Relaxed structures: La2Ir3Ga

In La2Ir3Ga, one Ir atom in 12 was replaced by Ni, Pd or Pt. All runs used one cell of 24 atoms, in which the atoms and the lattice relaxed.

La2Ir3Ga (R-3m), relaxed in r2SCAN+rVV10:
{"group": "R-3m", "cell": {"a": 5.679, "c": 12.187}, "sites": [["Ga", "3a", 0, 0, 0], ["Ir", "9d", 0, 0.5, 0.5], ["La", "6c", 0, 0, 0.372]]}

La2Ir3Ga (R-3m), relaxed in HSE06:
{"group": "R-3m", "cell": {"a": 5.71, "c": 12.121}, "sites": [["Ga", "3a", 0, 0, 0], ["Ir", "9d", 0, 0.5, 0.5], ["La", "6c", 0, 0, 0.3708]]}

Ni substituting for Ir in La2Ir3Ga (R-3m), 1 in 12, relaxed in r2SCAN:
{"group": "C2/m", "cell": {"a": 10.416, "b": 11.417, "c": 7.726, "beta": 96.45}, "sites": [["Ga", "4h", 0, 0.2509, 0.5], ["Ga", "4i", 0.2463, 0, 0.0008], ["Ir", "2b", 0, 0.5, 0], ["Ir", "4f", 0.25, 0.25, 0.5], ["Ir", "8j", 0.1224, 0.1244, 0.7538], ["Ir", "8j", 0.1265, 0.3755, 0.7506], ["La", "4i", 0.1212, 0.5, 0.3712], ["La", "4i", 0.1216, 0, 0.3742], ["La", "8j", 0.1279, 0.2515, 0.1284], ["Ni", "2a", 0, 0, 0]]}

Ni substituting for Ir in La2Ir3Ga (R-3m), 1 in 12, relaxed in PBEsol:
{"group": "C2/m", "cell": {"a": 10.348, "b": 11.271, "c": 7.651, "beta": 95.94}, "sites": [["Ga", "4h", 0, 0.2509, 0.5], ["Ga", "4i", 0.2459, 0, 0.0008], ["Ir", "2b", 0, 0.5, 0], ["Ir", "4f", 0.25, 0.25, 0.5], ["Ir", "8j", 0.1227, 0.1243, 0.7534], ["Ir", "8j", 0.1264, 0.3754, 0.7509], ["La", "4i", 0.1226, 0.5, 0.3727], ["La", "4i", 0.1227, 0, 0.3753], ["La", "8j", 0.1266, 0.2514, 0.127], ["Ni", "2a", 0, 0, 0]]}

Ni substituting for Ir in La2Ir3Ga (R-3m), 1 in 12, relaxed in r2SCAN+rVV10:
{"group": "C2/m", "cell": {"a": 10.376, "b": 11.359, "c": 7.693, "beta": 96.31}, "sites": [["Ga", "4h", 0, 0.2509, 0.5], ["Ga", "4i", 0.246, 0, 0.0009], ["Ir", "2b", 0, 0.5, 0], ["Ir", "4f", 0.25, 0.25, 0.5], ["Ir", "8j", 0.1224, 0.1244, 0.7538], ["Ir", "8j", 0.1265, 0.3755, 0.7506], ["La", "4i", 0.1217, 0.5, 0.3716], ["La", "4i", 0.1218, 0, 0.3743], ["La", "8j", 0.1275, 0.2515, 0.128], ["Ni", "2a", 0, 0, 0]]}

Ni substituting for Ir in La2Ir3Ga (R-3m), 1 in 12, relaxed in HSE06:
{"group": "C2/m", "cell": {"a": 10.393, "b": 11.419, "c": 7.702, "beta": 97.05}, "sites": [["Ga", "4h", 0, 0.2511, 0.5], ["Ga", "4i", 0.2471, 0, 0.9995], ["Ir", "2b", 0, 0.5, 0], ["Ir", "4f", 0.25, 0.25, 0.5], ["Ir", "8j", 0.1232, 0.1246, 0.7531], ["Ir", "8j", 0.1271, 0.3753, 0.7512], ["La", "4i", 0.1198, 0.5, 0.3711], ["La", "4i", 0.1206, 0, 0.3735], ["La", "8j", 0.1287, 0.2519, 0.1291], ["Ni", "2a", 0, 0, 0]]}

Pd substituting for Ir in La2Ir3Ga (R-3m), 1 in 12, relaxed in r2SCAN:
{"group": "C2/m", "cell": {"a": 10.507, "b": 11.426, "c": 7.745, "beta": 97.11}, "sites": [["Ga", "4h", 0, 0.2506, 0.5], ["Ga", "4i", 0.2485, 0.5, 0.0027], ["Ir", "2b", 0, 0.5, 0], ["Ir", "4f", 0.25, 0.25, 0.5], ["Ir", "8j", 0.1274, 0.3746, 0.7516], ["Ir", "8j", 0.1274, 0.1243, 0.7476], ["La", "4i", 0.1179, 0.5, 0.3729], ["La", "4i", 0.1229, 0, 0.3772], ["La", "8j", 0.1284, 0.252, 0.1291], ["Pd", "2a", 0, 0, 0]]}

Pd substituting for Ir in La2Ir3Ga (R-3m), 1 in 12, relaxed in PBEsol:
{"group": "C2/m", "cell": {"a": 10.421, "b": 11.284, "c": 7.674, "beta": 96.5}, "sites": [["Ga", "4h", 0, 0.2508, 0.5], ["Ga", "4i", 0.2492, 0.5, 0.0025], ["Ir", "2b", 0, 0.5, 0], ["Ir", "4f", 0.25, 0.25, 0.5], ["Ir", "8j", 0.127, 0.3748, 0.7516], ["Ir", "8j", 0.1271, 0.1245, 0.748], ["La", "4i", 0.12, 0.5, 0.3745], ["La", "4i", 0.1238, 0, 0.3779], ["La", "8j", 0.127, 0.2519, 0.1279], ["Pd", "2a", 0, 0, 0]]}

Pd substituting for Ir in La2Ir3Ga (R-3m), 1 in 12, relaxed in r2SCAN+rVV10:
{"group": "C2/m", "cell": {"a": 10.463, "b": 11.369, "c": 7.712, "beta": 96.96}, "sites": [["Ga", "4h", 0, 0.2507, 0.5], ["Ga", "4i", 0.2487, 0.5, 0.0026], ["Ir", "2b", 0, 0.5, 0], ["Ir", "4f", 0.25, 0.25, 0.5], ["Ir", "8j", 0.1272, 0.1243, 0.7478], ["Ir", "8j", 0.1273, 0.3747, 0.7516], ["La", "4i", 0.1186, 0.5, 0.3735], ["La", "4i", 0.123, 0, 0.3772], ["La", "8j", 0.1279, 0.2519, 0.1287], ["Pd", "2a", 0, 0, 0]]}

Pd substituting for Ir in La2Ir3Ga (R-3m), 1 in 12, relaxed in HSE06:
{"group": "C2/m", "cell": {"a": 10.47, "b": 11.426, "c": 7.728, "beta": 97.56}, "sites": [["Ga", "4h", 0, 0.2509, 0.5], ["Ga", "4i", 0.2483, 0.5, 0.0031], ["Ir", "2b", 0, 0.5, 0], ["Ir", "4f", 0.25, 0.25, 0.5], ["Ir", "8j", 0.1273, 0.1245, 0.7476], ["Ir", "8j", 0.1276, 0.3747, 0.7515], ["La", "4i", 0.117, 0.5, 0.3721], ["La", "4i", 0.1222, 0, 0.3773], ["La", "8j", 0.1293, 0.2522, 0.1298], ["Pd", "2a", 0, 0, 0]]}

Pt substituting for Ir in La2Ir3Ga (R-3m), 1 in 12, relaxed in r2SCAN:
{"group": "C2/m", "cell": {"a": 10.505, "b": 11.423, "c": 7.746, "beta": 97.0}, "sites": [["Ga", "4h", 0, 0.2504, 0.5], ["Ga", "4i", 0.2485, 0.5, 0.0016], ["Ir", "2b", 0, 0.5, 0], ["Ir", "4f", 0.25, 0.25, 0.5], ["Ir", "8j", 0.1261, 0.1245, 0.7484], ["Ir", "8j", 0.1267, 0.3747, 0.7511], ["La", "4i", 0.1184, 0.5, 0.3715], ["La", "4i", 0.1241, 0, 0.3786], ["La", "8j", 0.1283, 0.251, 0.129], ["Pt", "2a", 0, 0, 0]]}

Pt substituting for Ir in La2Ir3Ga (R-3m), 1 in 12, relaxed in PBEsol:
{"group": "C2/m", "cell": {"a": 10.427, "b": 11.28, "c": 7.674, "beta": 96.42}, "sites": [["Ga", "4h", 0, 0.2505, 0.5], ["Ga", "4i", 0.2489, 0.5, 0.0015], ["Ir", "2b", 0, 0.5, 0], ["Ir", "4f", 0.25, 0.25, 0.5], ["Ir", "8j", 0.126, 0.1248, 0.7487], ["Ir", "8j", 0.1264, 0.3748, 0.7511], ["La", "4i", 0.1204, 0.5, 0.3734], ["La", "4i", 0.1248, 0, 0.3789], ["La", "8j", 0.127, 0.2511, 0.1277], ["Pt", "2a", 0, 0, 0]]}

Pt substituting for Ir in La2Ir3Ga (R-3m), 1 in 12, relaxed in r2SCAN+rVV10:
{"group": "C2/m", "cell": {"a": 10.463, "b": 11.366, "c": 7.714, "beta": 96.86}, "sites": [["Ga", "4h", 0, 0.2505, 0.5], ["Ga", "4i", 0.2487, 0.5, 0.0015], ["Ir", "2b", 0, 0.5, 0], ["Ir", "4f", 0.25, 0.25, 0.5], ["Ir", "8j", 0.1261, 0.1246, 0.7486], ["Ir", "8j", 0.1266, 0.3747, 0.7511], ["La", "4i", 0.119, 0.5, 0.3721], ["La", "4i", 0.1243, 0, 0.3786], ["La", "8j", 0.1279, 0.251, 0.1286], ["Pt", "2a", 0, 0, 0]]}

Pt substituting for Ir in La2Ir3Ga (R-3m), 1 in 12, relaxed in HSE06:
{"group": "C2/m", "cell": {"a": 10.465, "b": 11.423, "c": 7.728, "beta": 97.42}, "sites": [["Ga", "4h", 0, 0.2505, 0.5], ["Ga", "4i", 0.2482, 0.5, 0.0017], ["Ir", "2b", 0, 0.5, 0], ["Ir", "4f", 0.25, 0.25, 0.5], ["Ir", "8j", 0.1258, 0.1246, 0.7488], ["Ir", "8j", 0.1269, 0.3746, 0.751], ["La", "4i", 0.1175, 0.5, 0.3705], ["La", "4i", 0.1236, 0, 0.3787], ["La", "8j", 0.1291, 0.251, 0.1298], ["Pt", "2a", 0, 0, 0]]}
